Relaxed structures: MgCdTe2

In MgCdTe2, every Cd atom was replaced by Zn or Hg. Each began in the structure of MgCdTe2, and the atoms and the lattice relaxed within its symmetry.

MgCdTe2 (Pmn21), relaxed in r2SCAN (our DFT code):
{"group": "Pmn2_1", "cell": {"a": 4.612, "b": 7.953, "c": 7.534}, "sites": [["Cd", "2a", 0, 0.4144, 0.5013], ["Mg", "2a", 0, 0.0814, 0.0005], ["Te", "2a", 0, 0.0778, 0.6284], ["Te", "2a", 0, 0.4131, 0.1238]]}

MgCdTe2 (Pmn21), relaxed in BLYP (VASP):
{"group": "Pmn2_1", "cell": {"a": 4.728, "b": 8.158, "c": 7.736}, "sites": [["Cd", "2a", 0, 0.4132, 0.5013], ["Mg", "2a", 0, 0.0807, 0.0003], ["Te", "2a", 0, 0.075, 0.6298], ["Te", "2a", 0, 0.4106, 0.1226]]}

MgCdTe2 (Pmn21), relaxed in rSCAN (VASP):
{"group": "Pmn2_1", "cell": {"a": 4.611, "b": 7.95, "c": 7.536}, "sites": [["Cd", "2a", 0, 0.4141, 0.5011], ["Mg", "2a", 0, 0.0813, 0.0005], ["Te", "2a", 0, 0.0773, 0.6287], ["Te", "2a", 0, 0.4128, 0.1236]]}

MgCdTe2 (Pmn21), relaxed in LDA (SIESTA):
{"group": "Pmn2_1", "cell": {"a": 4.55, "b": 7.835, "c": 7.415}, "sites": [["Cd", "2a", 0, 0.4152, 0.5015], ["Mg", "2a", 0, 0.0826, 0.0006], ["Te", "2a", 0, 0.0798, 0.6268], ["Te", "2a", 0, 0.4159, 0.125]]}

MgZnTe2 (Pmn21), relaxed in r2SCAN (our DFT code):
{"group": "Pmn2_1", "cell": {"a": 4.426, "b": 7.755, "c": 7.258}, "sites": [["Mg", "2a", 0, 0.0863, 0.0017], ["Te", "2a", 0, 0.0983, 0.6189], ["Te", "2a", 0, 0.4267, 0.1326], ["Zn", "2a", 0, 0.4223, 0.5007]]}

MgZnTe2 (Pmn21), relaxed in BLYP (VASP):
{"group": "Pmn2_1", "cell": {"a": 4.558, "b": 7.924, "c": 7.473}, "sites": [["Mg", "2a", 0, 0.0857, 0.0007], ["Te", "2a", 0, 0.0922, 0.6211], ["Te", "2a", 0, 0.4248, 0.1312], ["Zn", "2a", 0, 0.419, 0.5009]]}

MgZnTe2 (Pmn21), relaxed in rSCAN (VASP):
{"group": "Pmn2_1", "cell": {"a": 4.427, "b": 7.75, "c": 7.259}, "sites": [["Mg", "2a", 0, 0.0873, 0.0016], ["Te", "2a", 0, 0.0969, 0.619], ["Te", "2a", 0, 0.4274, 0.1325], ["Zn", "2a", 0, 0.4208, 0.5008]]}

MgZnTe2 (Pmn21), relaxed in LDA (SIESTA):
{"group": "Pmn2_1", "cell": {"a": 4.4, "b": 7.663, "c": 7.18}, "sites": [["Mg", "2a", 0, 0.0899, 0.0021], ["Te", "2a", 0, 0.0958, 0.6179], ["Te", "2a", 0, 0.4307, 0.1329], ["Zn", "2a", 0, 0.4204, 0.5011]]}

MgHgTe2 (Pmn21), relaxed in PBEsol (our DFT code):
{"group": "Pmn2_1", "cell": {"a": 4.596, "b": 7.865, "c": 7.508}, "sites": [["Hg", "2a", 0, 0.4154, 0.501], ["Mg", "2a", 0, 0.0809, 0.9995], ["Te", "2a", 0, 0.0771, 0.6281], ["Te", "2a", 0, 0.4152, 0.1253]]}

MgHgTe2 (Pmn21), relaxed in BLYP (VASP):
{"group": "Pmn2_1", "cell": {"a": 4.764, "b": 8.172, "c": 7.796}, "sites": [["Hg", "2a", 0, 0.4116, 0.5009], ["Mg", "2a", 0, 0.0797, 0.9996], ["Te", "2a", 0, 0.0702, 0.6316], ["Te", "2a", 0, 0.4098, 0.1218]]}

MgHgTe2 (Pmn21), relaxed in rSCAN (VASP):
{"group": "Pmn2_1", "cell": {"a": 4.629, "b": 7.929, "c": 7.569}, "sites": [["Hg", "2a", 0, 0.414, 0.5008], ["Mg", "2a", 0, 0.0802, 0.9996], ["Te", "2a", 0, 0.0746, 0.6297], ["Te", "2a", 0, 0.413, 0.1238]]}

MgHgTe2 (Pmn21), relaxed in LDA (SIESTA):
{"group": "Pmn2_1", "cell": {"a": 4.588, "b": 7.792, "c": 7.446}, "sites": [["Hg", "2a", 0, 0.4135, 0.5016], ["Mg", "2a", 0, 0.0828, 0.9995], ["Te", "2a", 0, 0.0746, 0.6275], ["Te", "2a", 0, 0.4181, 0.1253]]}

MgHgTe2 (Pmn21), held on the lattice of MgCdTe2, relaxed in r2SCAN (our DFT code):
{"group": "Pmn2_1", "cell": {"a": 4.612, "b": 7.953, "c": 7.534}, "sites": [["Hg", "2a", 0, 0.4146, 0.501], ["Mg", "2a", 0, 0.0801, 0.0001], ["Te", "2a", 0, 0.0766, 0.6291], ["Te", "2a", 0, 0.4125, 0.1237]]}

MgHgTe2 (Pmn21), held on the lattice of MgCdTe2, relaxed in PBEsol (our DFT code):
{"group": "Pmn2_1", "cell": {"a": 4.581, "b": 7.891, "c": 7.477}, "sites": [["Hg", "2a", 0, 0.4155, 0.5012], ["Mg", "2a", 0, 0.0808, 0.0001], ["Te", "2a", 0, 0.0783, 0.6279], ["Te", "2a", 0, 0.4142, 0.1247]]}

MgHgTe2 (Pmn21), held on the lattice of MgCdTe2, relaxed in BLYP (VASP):
{"group": "Pmn2_1", "cell": {"a": 4.729, "b": 8.158, "c": 7.735}, "sites": [["Hg", "2a", 0, 0.4115, 0.5011], ["Mg", "2a", 0, 0.0795, 0.9998], ["Te", "2a", 0, 0.071, 0.6314], ["Te", "2a", 0, 0.4091, 0.1215]]}

MgHgTe2 (Pmn21), held on the lattice of MgCdTe2, relaxed in rSCAN (VASP):
{"group": "Pmn2_1", "cell": {"a": 4.611, "b": 7.951, "c": 7.536}, "sites": [["Hg", "2a", 0, 0.4142, 0.501], ["Mg", "2a", 0, 0.08, 0.0001], ["Te", "2a", 0, 0.0758, 0.6295], ["Te", "2a", 0, 0.412, 0.1234]]}

MgHgTe2 (Pmn21), held on the lattice of MgCdTe2, relaxed in LDA (SIESTA):
{"group": "Pmn2_1", "cell": {"a": 4.55, "b": 7.835, "c": 7.415}, "sites": [["Hg", "2a", 0, 0.414, 0.5019], ["Mg", "2a", 0, 0.0821, 0.9998], ["Te", "2a", 0, 0.0773, 0.6273], ["Te", "2a", 0, 0.4154, 0.1248]]}
